Trigonal Ge3H12GaN from first principles

This crystal was built from C3H12GaN (R3m) by replacing C by Ge.

Method
The geometry is from HSE06+D3 (VASP, 520 eV cutoff) under symmetry constraints. Values from r2SCAN+D3(BJ) (our DFT code) follow a separate relaxation.

Computing times, on virtual CPUs of a shared AMD EPYC server
Method | k-points | One run
HSE06+D3 (VASP) | 2×2×2 | not given
r2SCAN+D3(BJ) (our DFT code) | 4×4×4 | 31 s on 1 CPU
r2SCAN (GPAW) | 4×4×4 | not given
DD-r2SCANH (VASP) | 2×2×2 | not given
HSE06+BSE (VASP) | 5×5×5 | not given
One run is the wall time to compute the 17-atom cell from scratch, at fixed geometry with those k-points, plus any analysis of its bands, orbitals and charges, which differs between methods. One run of DD-r2SCANH (VASP) leaves out the run for its permittivity. Semilocal runs correct the energies, forces and stresses of HSE06+D3 (VASP) for a coarse k-mesh, and a single run's time leaves them out. The time of a method with +BSE in its name includes its semilocal bands and screening, but not the run whose gap it borrows.

HSE06+D3 (VASP): In tests on layered crystals, this functional mostly had a layer's own lattice within 1%, but put the layers 2 to 3% too far apart. The HSE06+D3 k-mesh is coarse, which can put its gap about 0.1 eV off.

Structure
The crystal is trigonal (R3m). Its primitive cell in POSCAR format:
Ge3H12GaN
1.0
5.2414 3.0261 2.3019
-5.2414 3.0261 2.3019
0 -6.0522 2.3019
H Ge N Ga
12 3 1 1
Direct
0.6039 0.6039 0.8914
0.6039 0.8914 0.6039
0.8914 0.6039 0.6039
0.4452 0.4452 0.1905
0.4452 0.1905 0.4452
0.1905 0.4452 0.4452
0.9871 0.2669 0.7447
0.2669 0.7447 0.9871
0.7447 0.9871 0.2669
0.2669 0.9871 0.7447
0.7447 0.2669 0.9871
0.9871 0.7447 0.2669
0.8212 0.8212 0.1184
0.8212 0.1184 0.8212
0.1184 0.8212 0.8212
0.0093 0.0093 0.0093
0.313 0.313 0.313

Properties
Property | Method and value
Band gap (eV) | HSE06+D3 gives 5.48, r2SCAN+D3(BJ) gives 4.69
Formation energy (eV/atom) | r2SCAN+D3(BJ) gives 0.085
Volume per atom (Å³) | HSE06+D3 gives 12.89, r2SCAN+D3(BJ) gives 12.42
Highest TO phonon at Γ (cm⁻¹) | HSE06+D3 gives 2200, r2SCAN+D3(BJ) gives 2208

In HSE06+D3 the valence edge is mainly H s and Ga p. The hybrid DD-r2SCANH in the program VASP disagrees on the band gap, giving 7.18 eV. Excitons were added by the Bethe-Salpeter equation (HSE06+BSE, in VASP), on PBEsol bands moved rigidly to the gap of HSE06+D3. In tests, such excitons' binding energies lay up to 35% above those of published calculations. The ions are held still. In a polar crystal their screening weakens the real binding, at times severalfold if it is well under 1 eV. The equation's k-mesh and limited bands can put its refractive index 5% off, or 10% near the absorption edge. HSE06's gap is often 1 to 3 eV too narrow in a wide-gap crystal, and about 1 eV in a thin film, which puts the excitons too low by as much, and an index up to 15% too high. In HSE06+BSE, the lowest direct exciton's binding energy is 1.12 eV, the lowest bright exciton's energy is 4.39 eV and the mean refractive index at 589 nm is 1.90. The binding energy counts from the smallest direct gap, and that exciton is bright.

Stability
At 0 K, HSE06+D3 finds it unstable, with imaginary vibration at the zone centre (down to 53i cm⁻¹). In r2SCAN+D3(BJ) it is unstable against its elements.